Relaxed structures: Ta2NbCo9

Biaxial strain was applied to Ta2NbCo9 in the (10-10) plane. Positive strain is tensile. Indices refer to the conventional cell of the ordered crystal (P-3m1). On the cubic axes of the simpler crystal in which Nb and Ta aren't told apart, (10-10) is of the type {211}. The atoms and the rest of the lattice relaxed, so that the only stress is the imposed one.

Ta2NbCo9 (P-3m1), -1% biaxial strain in the (10-10) plane, relaxed in PBE (VASP):
{"group": "C2/m", "cell": {"a": 8.957, "b": 5.085, "c": 6.229, "beta": 90.28}, "sites": [["Co", "2b", 0, 0.5, 0], ["Co", "4e", 0.25, 0.25, 0], ["Co", "4i", 0.1665, 0, 0.333], ["Co", "8j", 0.0832, 0.2498, 0.667], ["Nb", "2a", 0, 0, 0], ["Ta", "4i", 0.1667, 0.5, 0.3332]]}

Ta2NbCo9 (P-3m1), +1% biaxial strain in the (10-10) plane, relaxed in PBE (VASP):
{"group": "C2/m", "cell": {"a": 8.838, "b": 5.188, "c": 6.355, "beta": 90.28}, "sites": [["Co", "2b", 0, 0.5, 0], ["Co", "4e", 0.25, 0.25, 0], ["Co", "4i", 0.1666, 0, 0.6669], ["Co", "8j", 0.0833, 0.2498, 0.3332], ["Nb", "2a", 0, 0, 0], ["Ta", "4i", 0.1666, 0.5, 0.667]]}

Ta2NbCo9 (P-3m1), +2% biaxial strain in the (10-10) plane, relaxed in PBE (VASP):
{"group": "C2/m", "cell": {"a": 8.781, "b": 5.239, "c": 6.418, "beta": 90.54}, "sites": [["Co", "2b", 0, 0.5, 0], ["Co", "4e", 0.25, 0.25, 0], ["Co", "4i", 0.1667, 0, 0.6668], ["Co", "8j", 0.0833, 0.2499, 0.3333], ["Nb", "2a", 0, 0, 0], ["Ta", "4i", 0.1666, 0.5, 0.6671]]}

Ta2NbCo9 (P-3m1), +2% biaxial strain in the (10-10) plane, other dimensions held, relaxed in PBE (VASP):
{"group": "C2/m", "cell": {"a": 8.896, "b": 5.239, "c": 6.418, "beta": 90.0}, "sites": [["Co", "2b", 0, 0.5, 0], ["Co", "4e", 0.25, 0.25, 0], ["Co", "4i", 0.1667, 0, 0.6668], ["Co", "8j", 0.0833, 0.2499, 0.3333], ["Nb", "2a", 0, 0, 0], ["Ta", "4i", 0.1666, 0.5, 0.6671]]}
